NiNb2S6 (C2/m)

The starting structure is a calculated one from the Open Quantum Materials Database.

Method
r2SCAN+rVV10: meta-GGA DFT (our DFT code), gave the structure
HSE06: hybrid DFT (our DFT code), at the r2SCAN+rVV10 geometry
rVV10: plane-wave DFT (our DFT code), relaxed for itself

Computing times, on virtual CPUs of a shared AMD EPYC server
Method | k-points | One run
r2SCAN+rVV10 (our DFT code) | 10×10×10 | 2.1 min on 2 CPUs
r2SCAN+rVV10 (VASP) | 10×10×10 | not given
rVV10 (our DFT code) | 10×10×10 | 2.1 min on 1 CPU
r2SCAN+rVV10 (our DFT code, second run) | 10×10×10 | 91 s on 2 CPUs
HSE06 (our DFT code) | 10×10×10 | 73 s on 16 CPUs
HISS (our DFT code) | 10×10×10 | 67 s on 16 CPUs
PBEsol+DMFT (w2dynamics) | 12×12×12 | not given
One run is the wall time to compute the 9-atom cell from scratch, at fixed geometry with those k-points, plus any analysis of its bands, orbitals and charges, which differs between methods. DMFT's k-points and times are for primitive cells, which can have fewer atoms, and one run covers its bands and all the iterations of its loop.

The properties listed below are for a state with no moment on Ni. The formation energy's elemental references include the S8 molecule. HSE06 tends to make a metal's bands too wide and its moments too large, so a GGA is often nearer to measurement. The density of states is a broadened average over interpolated bands, and can be 20% or more from the value at the Fermi level itself.

Properties
Formation energy (eV/atom): r2SCAN+rVV10 gives −1.047, rVV10 gives −0.948
Volume per atom (Å³): r2SCAN+rVV10 gives 18.98, rVV10 gives 19.45
Bulk modulus (GPa): rVV10 gives 47
Density of states at E_F (states/eV per atom): r2SCAN+rVV10 gives 0.16, HSE06 gives 0.08, rVV10 gives 0.19
Shear modulus (GPa): rVV10 gives 24
Highest phonon at Γ (cm⁻¹): rVV10 gives 385

It has no band gap in r2SCAN+rVV10, and the states at the Fermi level are mainly Nb d and S p. It has none in HSE06 either. Local-orbital LDA in the program SIESTA disagrees on the volume per atom, giving 17.61 Å³. Dynamical mean-field theory (PBEsol+DMFT in w2dynamics; U = 3 eV and J = 0.48 eV on Nb d; U = 8.5 eV and J = 0.93 eV on Ni d; a static U of 3 eV on S p) describes the paramagnet at 600 K. Such results depend on U and J, and some true Mott insulators stay metals. The paramagnet is a Fermi liquid. It has a mass enhancement of 1.1 and no large unscreened d moment.

Stability
At 0 K, rVV10 finds no imaginary vibration at the zone centre.

Structure
The crystal is monoclinic (C2/m). Its primitive cell in extended XYZ format, in Å:
9
Lattice="0 -3.2805 0 -5.953 1.6403 -0.1774 -1.0956 1.6403 -8.7776" pbc="T T T"
S -2.117 -1.64 -6.836
S -4.932 1.64 -2.119
S -5.153 0 -7.875
S -1.895 0 -1.08
S -5.225 0 -4.864
S -1.824 0 -4.092
Ni 0 0 0
Nb -0.764 -1.64 -2.544
Nb -6.284 1.64 -6.411